Relaxed structures: Ba3SiO5

In Ba3SiO5, one Ba atom in 12 (8-fold site) was replaced by Sr, Cs or Lu. All runs used one cell of 36 atoms, in which the atoms and the lattice relaxed.

Sr substituting for Ba (8-fold site) in Ba3SiO5 (I4/mcm), 1 in 12, relaxed in r2SCAN:
{"group": "Amm2", "cell": {"a": 11.229, "b": 10.296, "c": 10.258}, "sites": [["Ba", "2a", 0, 0, 0.8194], ["Ba", "2b", 0.5, 0, 0.3174], ["Ba", "2b", 0.5, 0, 0.6817], ["Ba", "4d", 0, 0.1825, 0.501], ["Ba", "4e", 0.5, 0.182, 0.9986], ["Ba", "8f", 0.2477, 0.2481, 0.2484], ["O", "4c", 0.1597, 0, 0.3675], ["O", "4c", 0.1607, 0, 0.6243], ["O", "4c", 0.3311, 0, 0.8728], ["O", "4c", 0.3395, 0, 0.1277], ["O", "4d", 0, 0.245, 0.2513], ["O", "4e", 0.5, 0.2481, 0.7482], ["O", "8f", 0.1585, 0.1261, 0.0087], ["O", "8f", 0.3352, 0.1276, 0.4957], ["Si", "4c", 0.2473, 0, 0.0039], ["Si", "4c", 0.2476, 0, 0.4958], ["Sr", "2a", 0, 0, 0.1882]]}

Sr substituting for Ba (8-fold site) in Ba3SiO5 (I4/mcm), 1 in 12, relaxed in PBEsol:
{"group": "Amm2", "cell": {"a": 11.173, "b": 10.186, "c": 10.152}, "sites": [["Ba", "2a", 0, 0, 0.8198], ["Ba", "2b", 0.5, 0, 0.3181], ["Ba", "2b", 0.5, 0, 0.6813], ["Ba", "4d", 0, 0.1819, 0.501], ["Ba", "4e", 0.5, 0.1815, 0.9987], ["Ba", "8f", 0.2478, 0.2481, 0.2485], ["O", "4c", 0.1588, 0, 0.366], ["O", "4c", 0.16, 0, 0.6264], ["O", "4c", 0.3328, 0, 0.871], ["O", "4c", 0.3402, 0, 0.1295], ["O", "4d", 0, 0.2452, 0.2513], ["O", "4e", 0.5, 0.2483, 0.7482], ["O", "8f", 0.1577, 0.1278, 0.008], ["O", "8f", 0.3362, 0.1294, 0.4959], ["Si", "4c", 0.2475, 0, 0.0035], ["Si", "4c", 0.2478, 0, 0.496], ["Sr", "2a", 0, 0, 0.188]]}

Cs substituting for Ba (8-fold site) in Ba3SiO5 (I4/mcm), 1 in 12, spin-polarized, relaxed in r2SCAN:
{"group": "Amm2", "cell": {"a": 11.386, "b": 10.21, "c": 10.441}, "sites": [["Ba", "2a", 0, 0, 0.818], ["Ba", "2b", 0.5, 0, 0.3199], ["Ba", "2b", 0.5, 0, 0.6851], ["Ba", "4d", 0, 0.1815, 0.4969], ["Ba", "4e", 0.5, 0.1809, 0.0018], ["Ba", "8f", 0.2519, 0.2473, 0.2506], ["Cs", "2a", 0, 0, 0.1778], ["O", "4c", 0.1656, 0, 0.632], ["O", "4c", 0.1697, 0, 0.3814], ["O", "4c", 0.3313, 0, 0.1247], ["O", "4c", 0.3461, 0, 0.8736], ["O", "4d", 0, 0.2368, 0.7499], ["O", "4e", 0.5, 0.2447, 0.2534], ["O", "8f", 0.1681, 0.1307, 0.9832], ["O", "8f", 0.3418, 0.1278, 0.509], ["Si", "4c", 0.2514, 0, 0.9927], ["Si", "4c", 0.2541, 0, 0.5077]]}

Cs substituting for Ba (8-fold site) in Ba3SiO5 (I4/mcm), 1 in 12, spin-polarized, relaxed in PBEsol:
{"group": "Amm2", "cell": {"a": 11.333, "b": 10.084, "c": 10.327}, "sites": [["Ba", "2a", 0, 0, 0.8192], ["Ba", "2b", 0.5, 0, 0.319], ["Ba", "2b", 0.5, 0, 0.6848], ["Ba", "4d", 0, 0.181, 0.4971], ["Ba", "4e", 0.5, 0.1803, 0.0017], ["Ba", "8f", 0.2498, 0.2472, 0.2505], ["Cs", "2a", 0, 0, 0.1772], ["O", "4c", 0.1649, 0, 0.6335], ["O", "4c", 0.1693, 0, 0.3793], ["O", "4c", 0.3329, 0, 0.1267], ["O", "4c", 0.3467, 0, 0.8719], ["O", "4d", 0, 0.2373, 0.7495], ["O", "4e", 0.5, 0.2448, 0.2534], ["O", "8f", 0.1674, 0.1329, 0.9838], ["O", "8f", 0.3433, 0.1296, 0.5088], ["Si", "4c", 0.2515, 0, 0.9932], ["Si", "4c", 0.2544, 0, 0.5075]]}

Lu substituting for Ba (8-fold site) in Ba3SiO5 (I4/mcm), 1 in 12, spin-polarized, relaxed in r2SCAN (doubtful: the result may have an error that comes from the set-up or the analysis):
{"group": "Amm2", "cell": {"a": 11.463, "b": 10.188, "c": 10.266}, "sites": [["Ba", "2a", 0, 0, 0.8383], ["Ba", "2b", 0.5, 0, 0.3167], ["Ba", "2b", 0.5, 0, 0.6765], ["Ba", "4d", 0, 0.2041, 0.5233], ["Ba", "4e", 0.5, 0.1814, 0.997], ["Ba", "8f", 0.2553, 0.2468, 0.2503], ["Lu", "2a", 0, 0, 0.2578], ["O", "4c", 0.1595, 0, 0.6276], ["O", "4c", 0.1617, 0, 0.3703], ["O", "4c", 0.3337, 0, 0.1237], ["O", "4c", 0.3516, 0, 0.8689], ["O", "4d", 0, 0.2151, 0.2612], ["O", "4e", 0.5, 0.2459, 0.2474], ["O", "8f", 0.1756, 0.1318, 0.9746], ["O", "8f", 0.3338, 0.1275, 0.4983], ["Si", "4c", 0.2469, 0, 0.5009], ["Si", "4c", 0.2557, 0, 0.9889]]}

Lu substituting for Ba (8-fold site) in Ba3SiO5 (I4/mcm), 1 in 12, spin-polarized, relaxed in PBEsol (doubtful: the result may have an error that comes from the set-up or the analysis):
{"group": "Amm2", "cell": {"a": 11.404, "b": 10.08, "c": 10.158}, "sites": [["Ba", "2a", 0, 0, 0.838], ["Ba", "2b", 0.5, 0, 0.3174], ["Ba", "2b", 0.5, 0, 0.6758], ["Ba", "4d", 0, 0.2019, 0.5227], ["Ba", "4e", 0.5, 0.1806, 0.9972], ["Ba", "8f", 0.2556, 0.2472, 0.2505], ["Lu", "2a", 0, 0, 0.256], ["O", "4c", 0.1585, 0, 0.6287], ["O", "4c", 0.1629, 0, 0.3672], ["O", "4c", 0.3353, 0, 0.1253], ["O", "4c", 0.3511, 0, 0.8669], ["O", "4d", 0, 0.2163, 0.2604], ["O", "4e", 0.5, 0.2462, 0.2477], ["O", "8f", 0.1739, 0.1336, 0.9758], ["O", "8f", 0.3354, 0.1294, 0.4987], ["Si", "4c", 0.2476, 0, 0.5007], ["Si", "4c", 0.2552, 0, 0.9896]]}
